Relaxed structures: Sn5Ge6C

One point defect at a time was put into Sn5Ge6C: Sn-on-Ge antisite (site 5 of 6); C interstitial. The perfect cell has 36 atoms. Its lattice was held, and the atoms relaxed.

Sn5Ge6C (Cm), relaxed in r2SCAN:
{"group": "Cm", "cell": {"a": 15.512, "b": 4.123, "c": 9.903, "beta": 106.06}, "sites": [["C", "2a", 0.0762, 0.5, 0.089], ["Ge", "2a", 0.0302, 0, 0.615], ["Ge", "2a", 0.1764, 0.5, 0.9908], ["Ge", "2a", 0.2467, 0, 0.4122], ["Ge", "2a", 0.3725, 0, 0.3071], ["Ge", "2a", 0.4233, 0.5, 0.7553], ["Ge", "2a", 0.4644, 0.5, 0.3599], ["Sn", "2a", 0.0885, 0, 0.2129], ["Sn", "2a", 0.1275, 0.5, 0.7127], ["Sn", "2a", 0.2628, 0.5, 0.5793], ["Sn", "2a", 0.2892, 0, 0.0405], ["Sn", "2a", 0.4422, 0, 0.9252]]}

Sn5Ge6C (Cm), relaxed in PBEsol:
{"group": "Cm", "cell": {"a": 15.465, "b": 4.107, "c": 9.875, "beta": 105.98}, "sites": [["C", "2a", 0.0759, 0.5, 0.0902], ["Ge", "2a", 0.0305, 0, 0.613], ["Ge", "2a", 0.1758, 0.5, 0.9924], ["Ge", "2a", 0.2457, 0, 0.4121], ["Ge", "2a", 0.3724, 0, 0.3076], ["Ge", "2a", 0.424, 0.5, 0.7549], ["Ge", "2a", 0.4647, 0.5, 0.3578], ["Sn", "2a", 0.0884, 0, 0.2104], ["Sn", "2a", 0.1279, 0.5, 0.7147], ["Sn", "2a", 0.2628, 0.5, 0.5804], ["Sn", "2a", 0.2892, 0, 0.0401], ["Sn", "2a", 0.4428, 0, 0.9263]]}

A neutral Sn-on-Ge antisite (site 5 of 6) in Sn5Ge6C (Cm), 36-atom cell, relaxed in r2SCAN:
36
Lattice="-2.7372 0 9.5171 -7.756 -6.1845 0.0023 7.756 -6.1845 -0.0023" pbc="T T T"
Sn 4.38 -8.258 0.38
Sn -3.371 -6.185 0.375
Sn 4.38 -4.111 0.38
C 0.967 -10.297 0.827
C 0.946 -6.185 0.845
C 0.967 -2.072 0.827
Sn 0.786 -8.25 2.013
Sn -6.881 -6.185 1.964
Sn 0.786 -4.119 2.013
Ge -2.89 -10.197 2.917
Ge -2.796 -6.185 2.915
Ge -2.89 -2.172 2.917
Ge -1.531 -8.221 3.421
Sn 6.219 -6.185 3.42
Ge -1.531 -4.148 3.421
Ge 2.654 -8.266 3.933
Ge -5.03 -6.185 3.904
Ge 2.654 -4.103 3.933
Sn -5.274 -8.225 5.515
Sn 2.493 -6.185 5.507
Sn -5.274 -4.144 5.515
Ge -1.214 -8.244 5.85
Ge -1.214 -4.125 5.85
Ge -8.984 -6.185 5.988
Sn 0.036 -10.295 6.794
Sn 0.032 -6.185 6.786
Sn 0.036 -2.074 6.794
Ge -3.259 -8.247 7.183
Ge 4.457 -6.185 7.234
Ge -3.259 -4.122 7.183
Sn -3.429 -10.294 8.82
Sn -3.419 -6.185 8.8
Sn -3.429 -2.075 8.82
Ge -7.712 -8.259 9.415
Ge 0.037 -6.185 9.435
Ge -7.712 -4.11 9.415

A neutral Sn-on-Ge antisite (site 5 of 6) in Sn5Ge6C (Cm), 36-atom cell, relaxed in PBEsol:
36
Lattice="-2.7224 0 9.4921 -7.7326 -6.1605 -0.003 7.7326 -6.1605 0.003" pbc="T T T"
Sn 4.369 -8.224 0.381
Sn -3.363 -6.161 0.37
Sn 4.369 -4.097 0.381
C 0.959 -10.253 0.836
C 0.959 -2.068 0.836
C 0.938 -6.161 0.854
Sn -6.851 -6.161 1.926
Sn 0.79 -8.216 1.981
Sn 0.79 -4.105 1.981
Ge -2.887 -10.157 2.916
Ge -2.789 -6.161 2.91
Ge -2.887 -2.164 2.916
Ge -1.511 -8.19 3.391
Sn 6.213 -6.161 3.392
Ge -1.511 -4.131 3.391
Ge 2.629 -8.234 3.928
Ge -5.027 -6.161 3.888
Ge 2.629 -4.087 3.928
Sn -5.255 -8.191 5.509
Sn 2.487 -6.161 5.506
Sn -5.255 -4.13 5.509
Ge -1.196 -8.212 5.817
Ge -1.196 -4.109 5.817
Ge -8.949 -6.161 5.95
Sn 0.041 -10.255 6.793
Sn 0.036 -6.161 6.787
Sn 0.041 -2.066 6.793
Ge -3.231 -8.214 7.16
Ge 4.456 -6.161 7.219
Ge -3.231 -4.107 7.16
Sn -3.406 -10.251 8.808
Sn -3.397 -6.161 8.788
Sn -3.406 -2.07 8.808
Ge -7.694 -8.23 9.4
Ge 0.03 -6.161 9.426
Ge -7.694 -4.091 9.4

A neutral C interstitial in Sn5Ge6C (Cm), 36-atom cell, relaxed in r2SCAN:
37
Lattice="-2.7372 0 9.5171 -7.756 -6.1845 0.0023 7.756 -6.1845 -0.0023" pbc="T T T"
Ge 3.176 -6.044 0.14
Sn 4.4 -8.341 0.473
Sn -3.526 -6.173 0.475
Sn 4.535 -3.88 0.471
C 0.902 -10.49 0.813
C 0.439 -6.736 0.842
C 0.911 -1.939 0.811
C 1.358 -5.767 0.878
Sn 0.727 -8.601 2.015
Sn -6.97 -6.214 2.039
Sn 0.814 -3.859 1.975
Ge -2.793 -10.282 3.026
Ge -2.771 -6.229 2.962
Ge -2.799 -2.132 3.006
Ge 6.207 -6.21 3.428
Ge -1.48 -4.173 3.474
Ge -1.484 -8.269 3.559
Ge 2.669 -8.319 3.893
Ge -5.039 -6.202 3.949
Ge 2.674 -4.129 3.886
Sn 2.406 -6.22 5.434
Sn -5.278 -8.289 5.506
Sn -5.245 -4.147 5.562
Ge -8.997 -6.183 5.859
Ge -1.203 -4.187 5.934
Ge -1.158 -8.17 5.987
Sn 0.019 -10.318 6.788
Sn 0.003 -2.065 6.764
Sn 0.106 -6.144 6.995
Ge 4.422 -6.246 7.113
Ge -3.272 -8.325 7.174
Ge -3.254 -4.204 7.277
Sn -3.422 -10.387 8.757
Sn -3.772 -6.324 8.766
Sn -3.467 -2.077 8.79
Ge -7.779 -8.197 9.403
Ge -7.78 -4.146 9.43

A neutral C interstitial in Sn5Ge6C (Cm), 36-atom cell, relaxed in PBEsol:
37
Lattice="-2.7224 0 9.4921 -7.7326 -6.1605 -0.003 7.7326 -6.1605 0.003" pbc="T T T"
Ge 3.185 -6 0.229
Sn 4.382 -8.323 0.479
Sn -3.518 -6.147 0.471
Sn 4.534 -3.811 0.475
C 0.887 -10.46 0.802
C 0.438 -6.722 0.836
C 0.891 -1.925 0.803
C 1.35 -5.74 0.904
Sn 0.727 -8.578 1.993
Sn -6.945 -6.192 2.019
Sn 0.806 -3.837 1.959
Ge -2.782 -10.227 3.026
Ge -2.758 -6.21 2.951
Ge -2.787 -2.135 3.006
Ge 6.188 -6.185 3.391
Ge -1.46 -4.166 3.46
Ge -1.456 -8.229 3.555
Ge 2.651 -8.296 3.879
Ge -5.026 -6.178 3.933
Ge 2.653 -4.114 3.868
Sn 2.372 -6.199 5.417
Sn -5.26 -8.26 5.495
Sn -5.219 -4.135 5.559
Ge -8.964 -6.145 5.806
Ge -1.18 -4.186 5.915
Ge -1.117 -8.093 5.977
Sn -0.003 -2.047 6.74
Sn 0.019 -10.267 6.768
Ge -3.24 -8.313 7.137
Ge 4.408 -6.239 7.065
Sn 0.136 -6.096 7.059
Ge -3.224 -4.207 7.264
Sn -3.406 -10.373 8.723
Sn -3.755 -6.33 8.744
Sn -3.459 -2.072 8.763
Ge -7.776 -8.151 9.363
Ge -7.767 -4.132 9.394
